Relaxed structures: GeSi2N4

The amount of Sb in GeSi2N4 was varied, by putting it in place of one Si atom (site 1 of 2) in cells of 28 and 14 atoms. In each cell the atoms and the lattice relaxed.

Sb substituting for Si (site 1 of 2) in GeSi2N4 (P21/m), 12.5% Sb, relaxed in PBEsol (GPAW) (doubtful):
28
Lattice="0 -6.0919 0 7.7986 0 -0.0205 -3.9171 3.046 6.8501" pbc="T T T"
N 5.366 -2.284 0.146
N 5.357 -5.33 0.194
Si 5.307 -3.803 1.112
Si 5.307 -0.766 1.112
Si 2.234 -3.844 1.619
Si 2.234 -0.725 1.619
N 3.892 -3.793 2.129
N 1.483 -2.284 2.085
N 3.892 -0.776 2.129
N -1.096 -3.798 2.177
N -1.096 -0.771 2.177
N 1.53 0.761 2.224
Ge -0.247 0.761 2.742
Ge -0.252 -2.284 2.828
Ge 4.142 -3.799 3.97
Ge 4.142 -0.77 3.97
N 5.083 -2.284 4.41
N 0.145 0.761 4.527
N 5.032 0.761 4.456
N -0.027 -2.284 4.704
N 2.483 -3.779 4.839
N 2.483 -0.79 4.839
Si 1.723 0.761 5.235
Si 1.639 -2.284 5.296
Si -1.509 -2.284 5.678
Sb -1.303 0.761 5.895
N -1.802 -1.003 6.751
N -1.802 2.526 6.751

Sb substituting for Si (site 1 of 2) in GeSi2N4 (P21/m), 25% Sb, spin-polarized, relaxed in PBEsol (GPAW) (doubtful):
14
Lattice="0 3.0415 0 -4.045 0 7.0559 3.7665 0 6.8943" pbc="T T T"
N -1.127 2.281 2.207
Ge -0.295 0.76 2.846
N 0.101 0.76 4.633
N 2.527 2.281 4.933
Si 1.689 0.76 5.328
Sb -1.461 0.76 6.027
N 1.317 0.76 7.096
N -2.374 2.281 7.056
Si 1.244 2.281 8.063
Si -1.903 2.281 8.738
N -0.193 2.281 9.084
N -2.55 0.76 9.338
Ge 0.058 2.281 10.956
N 1.017 0.76 11.345
